ScAlBr4Cl2 (P-1)

This crystal was derived from ScAlCl6 (R-3; itself made from ScF3 by substitution) by replacing 66.7% of the Cl by Br in an ordered pattern.

How was it computed?
The geometry is from PBE (VASP, 450 eV cutoff) under symmetry constraints. Single-point runs followed with G0W0@PBE (VASP). Values from the machine-learned potential PET-OMat-S follow a separate relaxation.

Computing times, on virtual CPUs of a shared server
Method | k-points | One run
PBE (VASP) | 5×5×5 | not given
MS2 (GPAW) | 5×5×5 | 11 min on 8 CPUs
HSE06 (Quantum ESPRESSO) | 3×3×3 | not given
G0W0@PBE (VASP) | 2×2×2 | not given
PET-OMat-S | n/a | 2.4 s on 1 CPU
One run is the wall time to compute the 8-atom cell from scratch, at fixed geometry with those k-points, plus any analysis of its bands, orbitals and charges, which differs between methods.

The G0W0@PBE gap is rough, as its k-mesh is coarse. The formation energy's elemental references include the Br2 molecule.

What does the calculation predict?
Band gap (eV): PBE gives 2.13, G0W0@PBE gives 4.31
Formation energy (eV/atom): PBE gives −1.494, PET-OMat-S gives −1.593
Volume per atom (Å³): PBE gives 26.65, PET-OMat-S gives 26.70
Bulk modulus (GPa): PET-OMat-S gives 24
Harmonic-mean hole mass (m_e): PBE gives 0.80

In PBE the gap is indirect; the valence edge is mainly Br p; the conduction edge is mainly Sc d.

What is known of its stability?
At 0 K, PET-OMat-S finds no imaginary vibration in a supercell of 64 atoms. Its PBE energy of mixing from ScAlCl6 and ScAlBr6 in the R-3 structure is +8 meV/atom.

Where are the atoms?
The crystal is triclinic (P-1). Its primitive cell in POSCAR format:
ScAlBr4Cl2
1.0
3.3342 -1.7304 -5.7699
-3.3041 -1.7267 -5.7541
0.0119 3.8106 -5.8767
Al Br Cl Sc
1 4 2 1
Direct
0.5 0.5 0.5
0.7345 0.4092 0.1079
0.1089 0.7475 0.4058
0.2655 0.5908 0.8921
0.8911 0.2525 0.5942
0.3874 0.1328 0.7363
0.6126 0.8672 0.2637
0 0 0